HfPtSi2 (Pmc21)

The starting structure is that of PtSi (Pnma), with half of the Pt replaced by Hf in one ordered arrangement.

We optimised the atoms and lattice with plane-wave PBE in GPAW, keeping the symmetry. For comparison we relaxed it with the machine-learned potential PET-MAD-S 1.6.

Computing times, on virtual CPUs of a shared server
Method | k-points | One run
PBE (GPAW) | 12×6×6 | 2.2 min on 6 CPUs
r2SCAN (VASP) | 12×6×6 | not given
PET-MAD-S 1.6 | n/a | under 1 s on 1 CPU
One run is the wall time to compute the 8-atom cell from scratch, at fixed geometry with those k-points, plus any analysis of its bands, orbitals and charges, which differs between methods.

The density of states is a broadened average over interpolated bands, and can be 20% or more from the value at the Fermi level itself.

The crystal is orthorhombic (Pmc21). Its primitive cell in fractional coordinates:
a, b, c = 3.167, 6.837, 6.161 Å; α, β, γ = 90°, 90°, 90°
Si 0.5 0.8261 0.3261
Si 0 0.7295 0.6701
Si 0.5 0.1739 0.8261
Si 0 0.2705 0.1701
Hf 0.5 0.4435 0.4963
Hf 0.5 0.5565 0.9963
Pt 0 0.0687 0.5075
Pt 0 0.9313 0.0075

Property | PBE | PET-MAD-S 1.6
Formation energy (eV/atom) | −0.542 | −0.569
Volume per atom (Å³) | 16.68 | 16.29
Bulk modulus (GPa) | n/a | 147
Density of states at E_F (states/eV per atom) | 0.49 | n/a

It has no band gap in PBE, and the states at the Fermi level are mainly Hf d and Pt d.

At 0 K, PET-MAD-S 1.6 finds a vibration that is very soft or unstable.